CaScTaIr2 (I-4m2)

The starting structure is a calculated one from the Alexandria database (agm005022360).

r2SCAN: meta-GGA DFT (our DFT code), gave the structure
HSE06: hybrid DFT (our DFT code), relaxed for itself

Computing times, on virtual CPUs of a shared AMD EPYC server
Method | k-points | One run
r2SCAN (our DFT code) | 9×9×9 | 53 s on 1 CPU
rSCAN (VASP) | 9×9×9 | not given
OFR2 (VASP) | 9×9×9 | not given
HISS (our DFT code) | 9×9×9 | 66 s on 8 CPUs
HSE06 (our DFT code) | 9×9×9 | 56 s on 8 CPUs
One run is the wall time to compute the 5-atom cell from scratch, at fixed geometry with those k-points, plus any analysis of its bands, orbitals and charges, which differs between methods.

The plasma energy is the unscreened one, from the bands' slopes on the Fermi surface, which was sampled on a fine grid of its own, and not on the k-mesh. It is not the plasmon's energy, which is shifted by transitions between bands. Among metals that have been measured, Drude fits to optical data mostly come within 10% of such values for simple and noble metals. They are up to about 40% lower for transition metals and their compounds, and lower still for strongly correlated ones. The mean over directions is a root mean square. Spin-orbit coupling can matter with Ir and Ta: in tests on metals with 5d elements, it lowered the plasma energy by 5% typically and 17% at most. The resistivity is only the part that phonons cause in a perfect, ordered crystal, by the Boltzmann equation with harmonic phonons and no thermal expansion. In tests, half of 74 compounds measured 1.1 to 2 times r2SCAN's value, or 1.2 to 2.1 times PBEsol's, in part from their defects. A quarter measured more, carbides often several times as much, and a few about a third less than was computed. Spin-orbit coupling is left out, and can matter with Ir or Ta: in tests with Ta, W, Re, Ir and Pt, leaving it out put the resistivity 4 to 36% low. The mean over directions is the inverse of the mean conductivity, and is near a polycrystal's value. HSE06 tends to make a metal's bands too wide and its moments too large, so a GGA is often nearer to measurement.

The crystal is tetragonal (I-4m2). Its primitive cell in fractional coordinates:
a, b, c = 4.368, 4.368, 6.29 Å; α, β, γ = 110.32°, 110.32°, 90°
Ca 0 0 0
Sc 0.25 0.75 0.5
Ta 0.75 0.25 0.5
Ir 0.6181 0.6181 0.2362
Ir 0.3819 0.3819 0.7638

At 0 K, r2SCAN finds no imaginary vibration in a supercell of 135 atoms.

Property | Method and value
Formation energy (eV/atom) | r2SCAN gives −0.693, HSE06 gives −0.691
Volume per atom (Å³) | r2SCAN gives 20.91, HSE06 gives 20.89
Resistivity from phonons at 300 K (mean over directions), in μΩ cm | r2SCAN gives 56.5
Drude plasma energy (mean over directions), in eV | r2SCAN gives 2.82

It has no band gap in r2SCAN. It has none in HISS or HSE06 either.